Relaxed structures: TaCo2In

The amount of Sn in TaCo2In was varied, by putting it in place of one In atom in cells of 32 and 16 atoms. In each cell the atoms and the lattice relaxed.

TaCo2In (Fm-3m), spin-polarized, relaxed in PBEsol (VASP):
{"group": "Fm-3m", "cell": {"a": 6.078}, "sites": [["Co", "8c", 0.25, 0.25, 0.25], ["In", "4b", 0, 0, 0.5], ["Ta", "4a", 0, 0, 0]]}

Sn substituting for In in TaCo2In (Fm-3m), 12.5% Sn, spin-polarized, relaxed in r2SCAN (VASP):
{"group": "Fm-3m", "cell": {"a": 12.261}, "sites": [["Co", "32f", 0.1242, 0.1242, 0.3758], ["Co", "32f", 0.1251, 0.1251, 0.1251], ["In", "4a", 0, 0, 0], ["In", "24d", 0, 0.25, 0.25], ["Sn", "4b", 0, 0, 0.5], ["Ta", "8c", 0.25, 0.25, 0.25], ["Ta", "24e", 0, 0, 0.2492]]}

Sn substituting for In in TaCo2In (Fm-3m), 12.5% Sn, spin-polarized, relaxed in PBEsol (VASP):
{"group": "Fm-3m", "cell": {"a": 12.161}, "sites": [["Co", "32f", 0.1242, 0.1242, 0.3758], ["Co", "32f", 0.1251, 0.1251, 0.1251], ["In", "4a", 0, 0, 0], ["In", "24d", 0, 0.25, 0.25], ["Sn", "4b", 0, 0, 0.5], ["Ta", "8c", 0.25, 0.25, 0.25], ["Ta", "24e", 0, 0, 0.2491]]}

Sn substituting for In in TaCo2In (Fm-3m), 25% Sn, spin-polarized, relaxed in r2SCAN (VASP):
{"group": "Pm-3m", "cell": {"a": 6.133}, "sites": [["Co", "8g", 0.2513, 0.2513, 0.2513], ["In", "3d", 0, 0, 0.5], ["Sn", "1b", 0.5, 0.5, 0.5], ["Ta", "1a", 0, 0, 0], ["Ta", "3c", 0, 0.5, 0.5]]}

Sn substituting for In in TaCo2In (Fm-3m), 25% Sn, spin-polarized, relaxed in PBEsol (VASP):
{"group": "Pm-3m", "cell": {"a": 6.083}, "sites": [["Co", "8g", 0.2514, 0.2514, 0.2514], ["In", "3d", 0, 0, 0.5], ["Sn", "1b", 0.5, 0.5, 0.5], ["Ta", "1a", 0, 0, 0], ["Ta", "3c", 0, 0.5, 0.5]]}
